Relaxed structures: MnRuIrGa

In MnRuIrGa, every Ir atom was replaced by Co, Rh or Pt. Each began in the structure of MnRuIrGa, and the atoms and the lattice relaxed within its symmetry.

MnRuIrGa (R3m), spin-polarized, relaxed in r2SCAN:
{"group": "R3m", "cell": {"a": 4.245, "c": 10.406}, "sites": [["Ga", "3a", 0, 0, 0.5001], ["Ir", "3a", 0, 0, 0.2494], ["Mn", "3a", 0, 0, 0.9997], ["Ru", "3a", 0, 0, 0.7507]]}

MnRuCoGa (R3m), spin-polarized, relaxed in r2SCAN (doubtful):
{"group": "R3m", "cell": {"a": 4.136, "c": 10.279}, "sites": [["Co", "3a", 0, 0, 0.2497], ["Ga", "3a", 0, 0, 0.5022], ["Mn", "3a", 0, 0, 0.9959], ["Ru", "3a", 0, 0, 0.7522]]}

MnRuRhGa (R3m), spin-polarized, relaxed in r2SCAN:
{"group": "R3m", "cell": {"a": 4.236, "c": 10.395}, "sites": [["Ga", "3a", 0, 0, 0.5003], ["Mn", "3a", 0, 0, 0.999], ["Rh", "3a", 0, 0, 0.2499], ["Ru", "3a", 0, 0, 0.7508]]}

MnRuPtGa (R3m), spin-polarized, relaxed in r2SCAN:
{"group": "R3m", "cell": {"a": 4.291, "c": 10.542}, "sites": [["Ga", "3a", 0, 0, 0.5], ["Mn", "3a", 0, 0, 0.9993], ["Pt", "3a", 0, 0, 0.2495], ["Ru", "3a", 0, 0, 0.7511]]}

MnRuCoGa (R3m), held on the lattice of MnRuIrGa, spin-polarized, relaxed in PBEsol (doubtful):
{"group": "R3m", "cell": {"a": 4.214, "c": 10.318}, "sites": [["Co", "3a", 0, 0, 0.2494], ["Ga", "3a", 0, 0, 0.5009], ["Mn", "3a", 0, 0, 0.9974], ["Ru", "3a", 0, 0, 0.7523]]}

MnRuCoGa (R3m), held on the lattice of MnRuIrGa, spin-polarized, relaxed in r2SCAN (doubtful):
{"group": "R3m", "cell": {"a": 4.245, "c": 10.406}, "sites": [["Co", "3a", 0, 0, 0.2498], ["Ga", "3a", 0, 0, 0.5019], ["Mn", "3a", 0, 0, 0.9957], ["Ru", "3a", 0, 0, 0.7526]]}
